Relaxed structures: BaPbHfNbO6

The Pb and Ba atoms of BaPbHfNbO6 were arranged in different patterns on the sites that they share. All patterns used one cell of 20 atoms with 4 of these sites, and the atoms and the lattice relaxed.

BaPbHfNbO6 (I-4m2), relaxed in r2SCAN (VASP):
{"group": "I-4m2", "cell": {"a": 5.811, "c": 8.226}, "sites": [["Ba", "2c", 0, 0.5, 0.25], ["Hf", "2a", 0, 0, 0], ["Nb", "2b", 0, 0, 0.5], ["O", "4e", 0, 0, 0.253], ["O", "8g", 0.247, 0.247, 0.5], ["Pb", "2d", 0, 0.5, 0.75]]}

BaPbHfNbO6 (I-4m2), relaxed in PBEsol (VASP):
{"group": "I-4m2", "cell": {"a": 5.783, "c": 8.186}, "sites": [["Ba", "2c", 0, 0.5, 0.25], ["Hf", "2a", 0, 0, 0], ["Nb", "2b", 0, 0, 0.5], ["O", "4e", 0, 0, 0.2534], ["O", "8g", 0.2466, 0.2466, 0.5], ["Pb", "2d", 0, 0.5, 0.75]]}

BaPbHfNbO6 (P42/mmc), relaxed in PBEsol (VASP):
{"group": "P4_2/mmc", "cell": {"a": 5.782, "c": 8.189}, "sites": [["Ba", "2f", 0.5, 0.5, 0.25], ["Hf", "2c", 0, 0.5, 0], ["Nb", "2d", 0, 0.5, 0.5], ["O", "4i", 0, 0.5, 0.2532], ["O", "8q", 0.2463, 0.253, 0.5], ["Pb", "2e", 0, 0, 0.25]]}

BaPbHfNbO6 (P4/nmm), relaxed in PBEsol (VASP):
{"group": "P4/nmm", "origin": 2, "cell": {"a": 5.783, "c": 8.184}, "sites": [["Ba", "2a", 0.25, 0.75, 0], ["Hf", "2c", 0.25, 0.25, 0.2545], ["Nb", "2c", 0.25, 0.25, 0.7509], ["O", "2c", 0.25, 0.25, 0.506], ["O", "2c", 0.25, 0.25, 0.9994], ["O", "8j", 0.0033, 0.0033, 0.7488], ["Pb", "2b", 0.25, 0.75, 0.5]]}
